Relaxed structures: ScIn5N6

One point defect at a time was put into ScIn5N6: In vacancy (site 4 of 5); In vacancy (site 5 of 5). The perfect cell has 36 atoms. Its lattice was held, and the atoms relaxed.

A neutral In vacancy (site 4 of 5) in ScIn5N6 (P3m1), 36-atom cell, spin-polarized, relaxed in r2SCAN (VASP):
{"group": "P31m", "cell": {"a": 6.149, "c": 16.972}, "sites": [["In", "1a", 0, 0, 0.9963], ["In", "2b", "1/3", "2/3", 0.341], ["In", "2b", "1/3", "2/3", 0.9953], ["In", "3c", 0, 0.3317, 0.8281], ["In", "3c", 0, 0.3327, 0.1636], ["In", "3c", 0, 0.3334, 0.5058], ["N", "1a", 0, 0, 0.1249], ["N", "1a", 0, 0, 0.4782], ["N", "1a", 0, 0, 0.7867], ["N", "2b", "1/3", "2/3", 0.1232], ["N", "2b", "1/3", "2/3", 0.4665], ["N", "2b", "1/3", "2/3", 0.7897], ["N", "3c", 0, 0.3325, 0.9564], ["N", "3c", 0, 0.3366, 0.6344], ["N", "3c", 0, 0.3756, 0.2891], ["Sc", "1a", 0, 0, 0.6622], ["Sc", "2b", "1/3", "2/3", 0.6663]]}

A neutral In vacancy (site 4 of 5) in ScIn5N6 (P3m1), 36-atom cell, spin-polarized, relaxed in PBEsol (VASP):
{"group": "P31m", "cell": {"a": 6.125, "c": 16.913}, "sites": [["In", "1a", 0, 0, 0.9966], ["In", "2b", "1/3", "2/3", 0.3384], ["In", "2b", "1/3", "2/3", 0.9956], ["In", "3c", 0, 0.3311, 0.8277], ["In", "3c", 0, 0.3324, 0.1651], ["In", "3c", 0, 0.3379, 0.5056], ["N", "1a", 0, 0, 0.1245], ["N", "1a", 0, 0, 0.4859], ["N", "1a", 0, 0, 0.785], ["N", "2b", "1/3", "2/3", 0.1233], ["N", "2b", "1/3", "2/3", 0.4651], ["N", "2b", "1/3", "2/3", 0.7891], ["N", "3c", 0, 0.3325, 0.9559], ["N", "3c", 0, 0.3377, 0.6346], ["N", "3c", 0, 0.3681, 0.2899], ["Sc", "1a", 0, 0, 0.6603], ["Sc", "2b", "1/3", "2/3", 0.6663]]}

A neutral In vacancy (site 5 of 5) in ScIn5N6 (P3m1), 36-atom cell, spin-polarized, relaxed in r2SCAN (VASP):
{"group": "P31m", "cell": {"a": 6.149, "c": 16.972}, "sites": [["In", "1a", 0, 0, 0.166], ["In", "1a", 0, 0, 0.5017], ["In", "2b", "1/3", "2/3", 0.1678], ["In", "2b", "1/3", "2/3", 0.5012], ["In", "2b", "1/3", "2/3", 0.8358], ["In", "3c", 0, 0.6663, 0], ["In", "3c", 0, 0.6674, 0.3343], ["N", "1a", 0, 0, 0.2942], ["N", "1a", 0, 0, 0.6297], ["N", "1a", 0, 0, 0.9704], ["N", "2b", "1/3", "2/3", 0.2955], ["N", "2b", "1/3", "2/3", 0.6288], ["N", "2b", "1/3", "2/3", 0.9615], ["N", "3c", 0, 0.6216, 0.7836], ["N", "3c", 0, 0.665, 0.1282], ["N", "3c", 0, 0.6671, 0.4621], ["Sc", "3c", 0, 0.6673, 0.6612]]}

A neutral In vacancy (site 5 of 5) in ScIn5N6 (P3m1), 36-atom cell, spin-polarized, relaxed in PBEsol (VASP):
{"group": "P31m", "cell": {"a": 6.125, "c": 16.913}, "sites": [["In", "1a", 0, 0, 0.1657], ["In", "1a", 0, 0, 0.5028], ["In", "2b", "1/3", "2/3", 0.1677], ["In", "2b", "1/3", "2/3", 0.5023], ["In", "2b", "1/3", "2/3", 0.8337], ["In", "3c", 0, 0.6639, 0.9994], ["In", "3c", 0, 0.6676, 0.3347], ["N", "1a", 0, 0, 0.2939], ["N", "1a", 0, 0, 0.6303], ["N", "1a", 0, 0, 0.9734], ["N", "2b", "1/3", "2/3", 0.2953], ["N", "2b", "1/3", "2/3", 0.6294], ["N", "2b", "1/3", "2/3", 0.9603], ["N", "3c", 0, 0.6233, 0.7831], ["N", "3c", 0, 0.6648, 0.1278], ["N", "3c", 0, 0.667, 0.4622], ["Sc", "3c", 0, 0.6672, 0.6622]]}
